Relaxed structures: BiSb3Se2Te4

One point defect at a time was put into BiSb3Se2Te4: Bi-on-Sb antisite (site 2 of 3); Te vacancy (site 1 of 4). The perfect cell has 30 atoms. Its lattice was held, and the atoms relaxed.

BiSb3Se2Te4 (P1), relaxed in PBE+D3(BJ) (VASP):
30
Lattice="0.8494 -4.214 -7.2586 9.8838 2.107 -0.0613 -0.8494 -8.428 7.2586" pbc="T T T"
Se 5.556 -2.108 -5.455
Te 1.955 -4.211 -4.683
Sb 7.214 -4.217 -4.064
Sb 3.507 -6.318 -3.265
Sb 3.507 -2.104 -3.265
Te 8.814 -6.326 -2.696
Te 8.814 -2.112 -2.696
Se 5.115 -8.428 -1.872
Se 5.115 -4.214 -1.872
Te 1.519 -10.531 -1.034
Te 1.519 -6.317 -1.034
Te 1.519 -2.103 -1.034
Bi 6.767 -10.537 -0.424
Bi 6.767 -6.323 -0.424
Bi 6.767 -2.109 -0.424
Sb 3.12 -8.425 0.368
Sb 3.12 -4.211 0.368
Sb 3.12 0.003 0.368
Te 8.401 -8.43 1.043
Te 8.401 -4.216 1.043
Te 8.401 -0.002 1.043
Se 4.707 -6.322 1.804
Se 4.707 -2.108 1.804
Te 1.105 -8.425 2.576
Te 1.105 -4.211 2.576
Sb 6.365 -8.431 3.195
Sb 6.365 -4.217 3.195
Sb 2.657 -6.318 3.993
Te 7.965 -6.326 4.562
Se 4.266 -8.428 5.387

A neutral Bi-on-Sb antisite (site 2 of 3) in BiSb3Se2Te4 (P1), 30-atom cell, relaxed in PBE+D3(BJ) (VASP):
30
Lattice="0.8494 -4.214 -7.2586 9.8838 2.107 -0.0613 -0.8494 -8.428 7.2586" pbc="T T T"
Te 1.958 -4.209 -4.685
Bi 7.22 -4.219 -4.06
Sb 3.5 -6.319 -3.267
Sb 3.514 -2.102 -3.267
Te 8.836 -6.392 -2.657
Te 8.844 -2.051 -2.666
Se 5.112 -8.427 -1.873
Se 5.095 -4.218 -1.851
Te 1.524 -10.545 -1.026
Te 1.493 -6.319 -1.047
Te 1.533 -2.088 -1.041
Bi 6.776 -10.532 -0.433
Bi 6.765 -6.333 -0.414
Bi 6.782 -2.101 -0.426
Sb 3.104 -8.414 0.358
Sb 3.083 -4.222 0.372
Sb 3.132 0.004 0.369
Te 8.399 -4.218 1.043
Te 8.446 0.002 0.984
Te 8.402 -8.432 1.051
Se 4.7 -10.51 1.788
Se 4.693 -6.323 1.802
Se 4.689 -2.133 1.796
Te 1.104 -8.425 2.576
Te 1.084 -4.213 2.584
Sb 6.367 -8.42 3.199
Sb 6.362 -4.226 3.196
Sb 2.656 -6.319 3.995
Te 7.967 -6.32 4.554
Se 4.269 -8.424 5.385

A neutral Te vacancy (site 1 of 4) in BiSb3Se2Te4 (P1), 30-atom cell, relaxed in PBE+D3(BJ) (VASP):
29
Lattice="0.8494 -4.214 -7.2586 9.8838 2.107 -0.0613 -0.8494 -8.428 7.2586" pbc="T T T"
Se 5.514 -2.108 -5.414
Te 1.939 -4.286 -4.671
Sb 7.298 -4.14 -4.383
Sb 3.408 -2.101 -3.262
Sb 3.565 -6.373 -3.247
Te 8.802 -6.251 -2.774
Te 8.78 -2.128 -2.739
Se 5.218 -4.099 -1.852
Se 5.15 -8.509 -1.799
Te 1.502 -10.496 -1.041
Te 1.573 -6.301 -1.022
Te 1.485 -2.121 -0.998
Bi 6.796 -6.341 -0.457
Bi 6.714 -2.071 -0.444
Bi 6.766 -10.775 -0.218
Sb 3.119 -8.409 0.382
Sb 3.194 -4.193 0.353
Sb 3.067 0.006 0.367
Te 8.382 -8.498 1.039
Te 8.386 -4.178 1.037
Se 4.723 -6.304 1.783
Se 4.709 -2.089 1.801
Te 1.052 -8.404 2.574
Te 1.136 -4.153 2.561
Sb 6.383 -8.403 3.21
Sb 6.396 -4.217 3.231
Sb 2.637 -6.314 3.991
Te 7.932 -6.343 4.659
Se 4.214 -8.426 5.371
